Relaxed structures: Pt3CuAl4

The amount of Sn in Pt3CuAl4 was varied, by putting it in place of one Al atom (next to 1 Cu and 6 Pt) in cells of 32, 16 and 8 atoms. In each cell the atoms and the lattice relaxed.

Sn substituting for Al (next to 1 Cu and 6 Pt) in Pt3CuAl4 (R3), 6.25% Sn, relaxed in r2SCAN:
{"group": "R3", "cell": {"a": 13.807, "c": 8.455}, "sites": [["Al", "9b", 0.0495, 0.352, 0.4487], ["Al", "9b", 0.0545, 0.8532, 0.4441], ["Al", "9b", 0.1389, 0.1196, 0.114], ["Al", "9b", 0.1474, 0.701, 0.4538], ["Al", "9b", 0.1646, 0.8298, 0.9878], ["Cu", "3a", 0, 0, 0.3338], ["Cu", "9b", 0.0036, 0.5015, 0.3472], ["Pt", "9b", 0.0146, 0.6353, 0.8855], ["Pt", "9b", 0.0218, 0.144, 0.8897], ["Pt", "9b", 0.0263, 0.2108, 0.2174], ["Pt", "9b", 0.1811, 0.4624, 0.2163], ["Sn", "3a", 0, 0, 0.6525]]}

Sn substituting for Al (next to 1 Cu and 6 Pt) in Pt3CuAl4 (R3), 6.25% Sn, relaxed in PBEsol:
{"group": "R3", "cell": {"a": 13.786, "c": 8.428}, "sites": [["Al", "9b", 0.0491, 0.3522, 0.4486], ["Al", "9b", 0.0542, 0.8536, 0.4445], ["Al", "9b", 0.1391, 0.1196, 0.1139], ["Al", "9b", 0.1472, 0.7003, 0.4536], ["Al", "9b", 0.1646, 0.8299, 0.9876], ["Cu", "3a", 0, 0, 0.3334], ["Cu", "9b", 0.0036, 0.5015, 0.347], ["Pt", "9b", 0.0143, 0.6351, 0.8856], ["Pt", "9b", 0.021, 0.1435, 0.8898], ["Pt", "9b", 0.0268, 0.2108, 0.2177], ["Pt", "9b", 0.1806, 0.4619, 0.2165], ["Sn", "3a", 0, 0, 0.6522]]}

Sn substituting for Al (next to 1 Cu and 6 Pt) in Pt3CuAl4 (R3), 12.5% Sn, relaxed in r2SCAN:
{"group": "R3", "cell": {"a": 6.931, "c": 17.084}, "sites": [["Al", "3a", 0, 0, 0.6733], ["Al", "9b", 0.0382, 0.7731, 0.9434], ["Al", "9b", 0.0401, 0.7696, 0.4411], ["Cu", "3a", 0, 0, 0.3316], ["Cu", "3a", 0, 0, 0.8274], ["Pt", "9b", 0.0891, 0.3849, 0.722], ["Pt", "9b", 0.0985, 0.405, 0.2246], ["Sn", "3a", 0, 0, 0.1743]]}

Sn substituting for Al (next to 1 Cu and 6 Pt) in Pt3CuAl4 (R3), 12.5% Sn, relaxed in PBEsol:
{"group": "R3", "cell": {"a": 6.919, "c": 17.031}, "sites": [["Al", "3a", 0, 0, 0.3266], ["Al", "9b", 0.1016, 0.7071, 0.2255], ["Al", "9b", 0.1055, 0.7058, 0.7233], ["Cu", "3a", 0, 0, 0.1723], ["Cu", "3a", 0, 0, 0.668], ["Pt", "9b", 0.0253, 0.2605, 0.4422], ["Pt", "9b", 0.036, 0.2809, 0.9449], ["Sn", "3a", 0, 0, 0.8256]]}

Sn substituting for Al (next to 1 Cu and 6 Pt) in Pt3CuAl4 (R3), 25% Sn, relaxed in r2SCAN:
{"group": "R3", "cell": {"a": 6.921, "c": 8.915}, "sites": [["Al", "9b", 0.1101, 0.4001, 0.5504], ["Cu", "3a", 0, 0, 0.6687], ["Pt", "9b", 0.0191, 0.7607, 0.1086], ["Sn", "3a", 0, 0, 0.3544]]}

Sn substituting for Al (next to 1 Cu and 6 Pt) in Pt3CuAl4 (R3), 25% Sn, relaxed in PBEsol:
{"group": "R3", "cell": {"a": 6.892, "c": 8.925}, "sites": [["Al", "9b", 0.1082, 0.3968, 0.5505], ["Cu", "3a", 0, 0, 0.6704], ["Pt", "9b", 0.017, 0.7605, 0.1079], ["Sn", "3a", 0, 0, 0.3546]]}
